Relaxed structures: Sn2Ge5Te7

A uniaxial stress strained Sn2Ge5Te7 along [0001]. Positive strain is tensile. Indices refer to the conventional cell of the ordered crystal (R-3m). On the cubic axes of the simpler crystal in which Ge and Sn aren't told apart, [0001] is of the type <111>. The atoms and the rest of the lattice relaxed, so that the only stress is the imposed one.

Sn2Ge5Te7 (R-3m), unstable to distortion according to a learned potential, relaxed in PBEsol (VASP):
{"group": "R-3m", "cell": {"a": 4.247, "c": 73.145}, "sites": [["Ge", "3b", 0, 0, 0.5], ["Ge", "6c", 0, 0, 0.0686], ["Ge", "6c", 0, 0, 0.3562], ["Sn", "6c", 0, 0, 0.2157], ["Te", "3a", 0, 0, 0], ["Te", "6c", 0, 0, 0.144], ["Te", "6c", 0, 0, 0.2876], ["Te", "6c", 0, 0, 0.4246]]}

Sn2Ge5Te7 (R-3m), -2% uniaxial strain along [0001], relaxed in r2SCAN (VASP):
{"group": "R-3m", "cell": {"a": 4.323, "c": 72.481}, "sites": [["Ge", "3b", 0, 0, 0.5], ["Ge", "6c", 0, 0, 0.0687], ["Ge", "6c", 0, 0, 0.3563], ["Sn", "6c", 0, 0, 0.2156], ["Te", "3a", 0, 0, 0], ["Te", "6c", 0, 0, 0.1439], ["Te", "6c", 0, 0, 0.2874], ["Te", "6c", 0, 0, 0.4249]]}

Sn2Ge5Te7 (R-3m), -2% uniaxial strain along [0001], relaxed in PBEsol (VASP):
{"group": "R-3m", "cell": {"a": 4.273, "c": 71.682}, "sites": [["Ge", "3b", 0, 0, 0.5], ["Ge", "6c", 0, 0, 0.0686], ["Ge", "6c", 0, 0, 0.3562], ["Sn", "6c", 0, 0, 0.2157], ["Te", "3a", 0, 0, 0], ["Te", "6c", 0, 0, 0.144], ["Te", "6c", 0, 0, 0.2876], ["Te", "6c", 0, 0, 0.4247]]}

Sn2Ge5Te7 (R-3m), -1% uniaxial strain along [0001], relaxed in r2SCAN (VASP):
{"group": "R-3m", "cell": {"a": 4.312, "c": 73.221}, "sites": [["Ge", "3b", 0, 0, 0.5], ["Ge", "6c", 0, 0, 0.0687], ["Ge", "6c", 0, 0, 0.3562], ["Sn", "6c", 0, 0, 0.2156], ["Te", "3a", 0, 0, 0], ["Te", "6c", 0, 0, 0.1439], ["Te", "6c", 0, 0, 0.2875], ["Te", "6c", 0, 0, 0.4249]]}

Sn2Ge5Te7 (R-3m), -1% uniaxial strain along [0001], relaxed in PBEsol (VASP):
{"group": "R-3m", "cell": {"a": 4.26, "c": 72.413}, "sites": [["Ge", "3b", 0, 0, 0.5], ["Ge", "6c", 0, 0, 0.0686], ["Ge", "6c", 0, 0, 0.3562], ["Sn", "6c", 0, 0, 0.2157], ["Te", "3a", 0, 0, 0], ["Te", "6c", 0, 0, 0.144], ["Te", "6c", 0, 0, 0.2876], ["Te", "6c", 0, 0, 0.4247]]}

Sn2Ge5Te7 (R-3m), +1% uniaxial strain along [0001], relaxed in r2SCAN (VASP):
{"group": "R-3m", "cell": {"a": 4.287, "c": 74.7}, "sites": [["Ge", "3b", 0, 0, 0.5], ["Ge", "6c", 0, 0, 0.0687], ["Ge", "6c", 0, 0, 0.3563], ["Sn", "6c", 0, 0, 0.2156], ["Te", "3a", 0, 0, 0], ["Te", "6c", 0, 0, 0.1439], ["Te", "6c", 0, 0, 0.2875], ["Te", "6c", 0, 0, 0.4249]]}

Sn2Ge5Te7 (R-3m), +1% uniaxial strain along [0001], relaxed in PBEsol (VASP):
{"group": "R-3m", "cell": {"a": 4.232, "c": 73.876}, "sites": [["Ge", "3b", 0, 0, 0.5], ["Ge", "6c", 0, 0, 0.0686], ["Ge", "6c", 0, 0, 0.3562], ["Sn", "6c", 0, 0, 0.2157], ["Te", "3a", 0, 0, 0], ["Te", "6c", 0, 0, 0.144], ["Te", "6c", 0, 0, 0.2876], ["Te", "6c", 0, 0, 0.4246]]}

Sn2Ge5Te7 (R-3m), +2% uniaxial strain along [0001], relaxed in r2SCAN (VASP):
{"group": "R-3m", "cell": {"a": 4.271, "c": 75.44}, "sites": [["Ge", "3b", 0, 0, 0.5], ["Ge", "6c", 0, 0, 0.0687], ["Ge", "6c", 0, 0, 0.3563], ["Sn", "6c", 0, 0, 0.2156], ["Te", "3a", 0, 0, 0], ["Te", "6c", 0, 0, 0.1439], ["Te", "6c", 0, 0, 0.2875], ["Te", "6c", 0, 0, 0.4248]]}

Sn2Ge5Te7 (R-3m), +2% uniaxial strain along [0001], relaxed in PBEsol (VASP):
{"group": "R-3m", "cell": {"a": 4.217, "c": 74.608}, "sites": [["Ge", "3b", 0, 0, 0.5], ["Ge", "6c", 0, 0, 0.0686], ["Ge", "6c", 0, 0, 0.3562], ["Sn", "6c", 0, 0, 0.2157], ["Te", "3a", 0, 0, 0], ["Te", "6c", 0, 0, 0.144], ["Te", "6c", 0, 0, 0.2876], ["Te", "6c", 0, 0, 0.4246]]}

Sn2Ge5Te7 (R-3m), +2% uniaxial strain along [0001], other dimensions held, relaxed in r2SCAN (VASP):
{"group": "R-3m", "cell": {"a": 4.297, "c": 75.44}, "sites": [["Ge", "3b", 0, 0, 0.5], ["Ge", "6c", 0, 0, 0.0687], ["Ge", "6c", 0, 0, 0.3563], ["Sn", "6c", 0, 0, 0.2156], ["Te", "3a", 0, 0, 0], ["Te", "6c", 0, 0, 0.144], ["Te", "6c", 0, 0, 0.2875], ["Te", "6c", 0, 0, 0.4249]]}

Sn2Ge5Te7 (R-3m), +2% uniaxial strain along [0001], other dimensions held, relaxed in PBEsol (VASP):
{"group": "R-3m", "cell": {"a": 4.247, "c": 74.608}, "sites": [["Ge", "3b", 0, 0, 0.5], ["Ge", "6c", 0, 0, 0.0686], ["Ge", "6c", 0, 0, 0.3562], ["Sn", "6c", 0, 0, 0.2157], ["Te", "3a", 0, 0, 0], ["Te", "6c", 0, 0, 0.144], ["Te", "6c", 0, 0, 0.2876], ["Te", "6c", 0, 0, 0.4246]]}
